Relaxed structures: NaInO2

In NaInO2, every Na atom was replaced by Li or Ag. Each began in the structure of NaInO2, and the atoms and the lattice relaxed within its symmetry.

LiInO2 (R-3m), relaxed in PBE (ABINIT):
{"group": "R-3m", "cell": {"a": 3.212, "c": 15.189}, "sites": [["In", "3b", 0, 0, 0.5], ["Li", "3a", 0, 0, 0], ["O", "6c", 0, 0, 0.2468]]}

AgInO2 (R-3m), unstable to distortion according to a learned potential, relaxed in PBE (ABINIT):
{"group": "R-3m", "cell": {"a": 3.292, "c": 17.689}, "sites": [["Ag", "3a", 0, 0, 0], ["In", "3b", 0, 0, 0.5], ["O", "6c", 0, 0, 0.232]]}

AgInO2 (R-3m), held on the lattice of NaInO2, relaxed in PBE (ABINIT):
{"group": "R-3m", "cell": {"a": 3.287, "c": 16.655}, "sites": [["Ag", "3a", 0, 0, 0], ["In", "3b", 0, 0, 0.5], ["O", "6c", 0, 0, 0.234]]}
